Relaxed structures: La2ScAlO6

A uniaxial stress strained La2ScAlO6 along [100]. Positive strain is tensile. The atoms and the rest of the lattice relaxed, so that the only stress is the imposed one.

La2ScAlO6 (I4/m), -1% uniaxial strain along [100], relaxed in PBEsol (VASP):
{"group": "C2/m", "cell": {"a": 7.734, "b": 7.871, "c": 5.439, "beta": 134.58}, "sites": [["Al", "2a", 0, 0, 0], ["La", "4h", 0, 0.2494, 0.5], ["O", "4g", 0, 0.2401, 0], ["O", "4i", 0.1822, 0, 0.8845], ["O", "4i", 0.2036, 0.5, 0.5212], ["Sc", "2b", 0, 0.5, 0]]}

La2ScAlO6 (I4/m), +1% uniaxial strain along [100], relaxed in PBEsol (VASP):
{"group": "C2/m", "cell": {"a": 7.791, "b": 7.834, "c": 5.48, "beta": 134.58}, "sites": [["Al", "2a", 0, 0, 0], ["La", "4h", 0, 0.2494, 0.5], ["O", "4g", 0, 0.2398, 0], ["O", "4i", 0.1827, 0, 0.8849], ["O", "4i", 0.2035, 0.5, 0.5206], ["Sc", "2b", 0, 0.5, 0]]}

La2ScAlO6 (I4/m), +2% uniaxial strain along [100], relaxed in PBEsol (VASP):
{"group": "C2/m", "cell": {"a": 7.813, "b": 7.816, "c": 5.467, "beta": 134.17}, "sites": [["Al", "2a", 0, 0, 0], ["La", "4h", 0, 0.2488, 0.5], ["O", "4g", 0, 0.2396, 0], ["O", "4i", 0.1827, 0, 0.8842], ["O", "4i", 0.204, 0.5, 0.5208], ["Sc", "2b", 0, 0.5, 0]]}

La2ScAlO6 (I4/m), +2% uniaxial strain along [100], other dimensions held, relaxed in PBEsol (VASP):
{"group": "C2/m", "cell": {"a": 7.848, "b": 7.852, "c": 5.494, "beta": 134.43}, "sites": [["Al", "2a", 0, 0, 0], ["La", "4h", 0, 0.2492, 0.5], ["O", "4g", 0, 0.2397, 0], ["O", "4i", 0.1824, 0, 0.8836], ["O", "4i", 0.2032, 0.5, 0.5208], ["Sc", "2b", 0, 0.5, 0]]}
